Cs4ZnP2 (R-3m)

Cs4ZnP2 was built from Cs4ZnAs2 (R-3m) by replacing As by P.

Structure relaxed by HSE06 in our DFT code. Also run on that structure: mBJ (VASP). Relaxed separately: r2SCAN (our DFT code) and the machine-learned potential MACE-MPA-0+D3(BJ).

Computing times, on virtual CPUs of a shared Intel Xeon server
Method | k-points | One run
HSE06 (our DFT code) | 5×5×5 | 2 min on 4 CPUs
r2SCAN (our DFT code) | 5×5×5 | 82 s on 1 CPU
mBJ (VASP) | 5×5×5 | not given
r2SCANh (our DFT code) | 3×3×3 | 2 min on 1 CPU
MACE-MPA-0+D3(BJ) | n/a | under 1 s on 1 CPU
One run is the wall time to compute the 7-atom cell from scratch, at fixed geometry with those k-points, plus any analysis of its bands, orbitals and charges, which differs between methods. Semilocal runs correct the energies, forces and stresses of r2SCANh (our DFT code) for a coarse k-mesh, and a single run's time leaves them out.

The formation energy's elemental references include orthorhombic P.

data_Cs4ZnP2
_symmetry_space_group_name_H-M 'R-3m'
_symmetry_Int_Tables_number 166
_cell_length_a 6.199
_cell_length_b 6.199
_cell_length_c 27.572
_cell_angle_alpha 90
_cell_angle_beta 90
_cell_angle_gamma 120
loop_
_atom_site_label
_atom_site_fract_x
_atom_site_fract_y
_atom_site_fract_z
Zn1 0 0 0
P1 0 0 0.0804
Cs1 0 0 0.2084
Cs2 0 0 0.3789

Band gap (eV): HSE06 gives 1.42, r2SCAN gives 1.16, mBJ gives 2.28
Formation energy (eV/atom): HSE06 gives −0.415, r2SCAN gives −0.524, MACE-MPA-0+D3(BJ) gives −0.364
Volume per atom (Å³): HSE06 gives 43.69, r2SCAN gives 43.19, MACE-MPA-0+D3(BJ) gives 40.60
Harmonic-mean electron mass (m_e): r2SCAN gives 0.318, mBJ gives 0.396
Harmonic-mean hole mass (m_e): r2SCAN gives 1.28, mBJ gives 1.68

In HSE06 the gap is indirect.

At 0 K, HSE06 finds no imaginary vibration at the zone centre, though MACE-MPA-0+D3(BJ) finds it unstable against strain.